Cr4Co3IrC2 (Cm)

This crystal was modelled from Cr2Rh2C (R-3m) by replacing Rh by Ir, then replacing 75% of the Ir by Co in an ordered pattern.

Method
We optimised the atoms and lattice with plane-wave PBEsol in VASP, keeping the symmetry. For comparison we relaxed it with the machine-learned potential SevenNet-l3i5.

Computing times, on virtual CPUs of a shared Intel Xeon server
Method | k-points | One run
PBEsol (VASP) | 11×7×11 | 5.8 min on 16 CPUs
r2SCAN (VASP) | 11×7×11 | 65 min on 16 CPUs
SevenNet-l3i5 | n/a | under 1 s on 1 CPU
One run is the wall time to compute the 10-atom cell from scratch, at fixed geometry with those k-points, plus any analysis of its bands, orbitals and charges, which differs between methods.

The formation energy's elemental references include diamond-cubic C. The density of states is a broadened average over interpolated bands, and can be 20% or more from the value at the Fermi level itself. The spins were started parallel, and another order may lie lower.

Properties
Formation energy (eV/atom): PBEsol gives −0.002, SevenNet-l3i5 gives −0.041
Spin moment per atom (μB): PBEsol gives 0.23
Volume per atom (Å³): PBEsol gives 10.15, SevenNet-l3i5 gives 10.57
Bulk modulus (GPa): SevenNet-l3i5 gives 227
Density of states within 0.4 eV of E_F (states/eV per atom): PBEsol gives 1.12

It has no band gap in PBEsol, and the states at the Fermi level are mainly Cr d and Co d. In Quantum ESPRESSO, PBEsol gives a spin moment per atom of 0.29 μB.

Stability
At 0 K, SevenNet-l3i5 finds no imaginary vibration at the zone centre.

Structure
The crystal is monoclinic, Cm (No. 8), with a = 16.765 Å, b = 2.663 Å, c = 4.564 Å, β = 95.1°. Its sites are C 2a (0.0006, 0, 0.000), 2a (0.5013, 0, 0.500); Cr 2a (0.0719, 0, 0.689), 2a (0.5708, 0, 0.187), 2a (0.9306, 0, 0.314), 2a (0.4308, 0, 0.810); Co 2a (0.1862, 0, 0.075), 2a (0.6877, 0, 0.550), 2a (0.3106, 0, 0.438); Ir 2a (0.8095, 0, 0.937).